Crystal record: Hf3Nb3SnSi (R-3)

This crystal was built from Nb3Si (Pm-3n) by making a 2 + 2 superlattice of Nb and Hf (111) planes, then replacing 50% of the Si by Sn in an ordered pattern.

How was it computed?
VASP relaxed the cell in r2SCAN, with PBE PAW potentials (Si, Nb_sv, Sn_d, Hf_pv), a 450 eV cutoff, Gaussian smearing of 0.1 eV. A copy was also relaxed with PBEsol (VASP) and the machine-learned potential MACE-MPA-0.

Computing times, on virtual CPUs of a shared Intel Xeon server
Method | k-points | One run
r2SCAN (VASP) | 5×5×5 | not given
r2SCAN (GPAW) | 5×5×5 | 11 min on 8 CPUs
PBEsol (VASP) | 5×5×5 | not given
MACE-MPA-0 | n/a | under 1 s on 1 CPU
One run is the wall time to compute the 16-atom cell from scratch, at fixed geometry with those k-points, plus any analysis of its bands, orbitals and charges, which differs between methods.

The density of states is a broadened average over interpolated bands, and can be 20% or more from the value at the Fermi level itself.

Where are the atoms?
data_Hf3Nb3SnSi
_symmetry_space_group_name_H-M 'R-3'
_symmetry_Int_Tables_number 148
_cell_length_a 7.57
_cell_length_b 7.57
_cell_length_c 18.386
_cell_angle_alpha 90
_cell_angle_beta 90
_cell_angle_gamma 120
loop_
_atom_site_label
_atom_site_fract_x
_atom_site_fract_y
_atom_site_fract_z
Si1 0 0 0
Si2 0 0 0.5
Sn1 0 0 0.2473
Hf1 0.2453 0.2571 0.1193
Nb1 0.0829 0.4306 0.041

What does the calculation predict?
Method | Formation energy (eV/atom) | Volume per atom (Å³) | Bulk modulus (GPa) | Density of states within 0.4 eV of E_F (states/eV per atom)
r2SCAN | −0.267 | 19.01 | n/a | 0.90
PBEsol | −0.283 | 18.54 | n/a | 0.99
MACE-MPA-0 | −0.274 | 18.82 | 136 | n/a

It has no band gap in r2SCAN, and the states at the Fermi level are mainly Nb d and Hf d.

What is known of its stability?
At 0 K, MACE-MPA-0 finds no imaginary vibration at the zone centre. Its r2SCAN energy of mixing from Hf3Nb3Si2 and Hf3Nb3Sn2 in the R-3 structure is +18 meV/atom.